Crystal record: TiAu3 (P4/mmm)

This crystal was modelled from TaAu3 (P4/mmm) by replacing Ta by Ti.

VASP relaxed the cell in r2SCAN, with PBE PAW potentials (Ti_sv, Au), a 450 eV cutoff, Gaussian smearing of 0.1 eV. That geometry also served for the hybrid HSE06 (VASP). A copy was also relaxed with PBEsol (VASP) and the machine-learned potential PET-OMat-S.

Computing times, on virtual CPUs of a shared Intel Xeon server
Method | k-points | One run
r2SCAN (VASP) | 12×12×5 | not given
r2SCAN (GPAW) | 12×12×5 | 3.5 min on 2 CPUs
PBEsol (VASP) | 12×12×5 | not given
HSE06 (VASP) | 10×10×4 | not given
PET-OMat-S | n/a | under 1 s on 1 CPU
PBEsol+DMFT (w2dynamics) | 18×18×8 | not given
One run is the wall time to compute the 4-atom cell from scratch, at fixed geometry with those k-points, plus any analysis of its bands, orbitals and charges, which differs between methods. HSE06 (VASP) takes its exact exchange from every second k-point along each axis. DMFT's k-points and times are for primitive cells, which can have fewer atoms, and one run covers its bands and all the iterations of its loop.

The Fermi velocity is from interpolated bands, which at times puts it 10 to 20% too low. HSE06 tends to make a metal's bands too wide and its moments too large, so a GGA is often nearer to measurement. The density of states is a broadened average over interpolated bands, and can be 20% or more from the value at the Fermi level itself.

data_TiAu3
_symmetry_space_group_name_H-M 'P4/mmm'
_symmetry_Int_Tables_number 123
_cell_length_a 2.957
_cell_length_b 2.957
_cell_length_c 7.867
_cell_angle_alpha 90
_cell_angle_beta 90
_cell_angle_gamma 90
loop_
_atom_site_label
_atom_site_fract_x
_atom_site_fract_y
_atom_site_fract_z
Ti1 0 0 0
Au1 0 0 0.5
Au2 0.5 0.5 0.2361

At 0 K, PBEsol finds no imaginary vibration at the zone centre.

Property | r2SCAN | HSE06 | PBEsol | PET-OMat-S
Formation energy (eV/atom) | −0.288 | n/a | −0.290 | −0.294
Volume per atom (Å³) | 17.20 | n/a | 16.63 | 17.62
Bulk modulus (GPa) | n/a | n/a | 165 | 136
Density of states at E_F (states/eV per atom) | 0.70 | 0.42 | 0.70 | n/a
Highest phonon at Γ (cm⁻¹) | n/a | n/a | 248 | 225
Mean Fermi velocity (10⁵ m/s) | 4.8 | 8.2 | 5.0 | n/a

It has no band gap in r2SCAN, and the states at the Fermi level are mainly Ti d. It has none in HSE06 either. Dynamical mean-field theory (PBEsol+DMFT in w2dynamics; U = 3.7 eV and J = 0.57 eV on Ti d) describes the paramagnet at 600 K. Such results depend on U and J. The paramagnet is a Fermi liquid. It has a mass enhancement of 1.4 and no large unscreened d moment.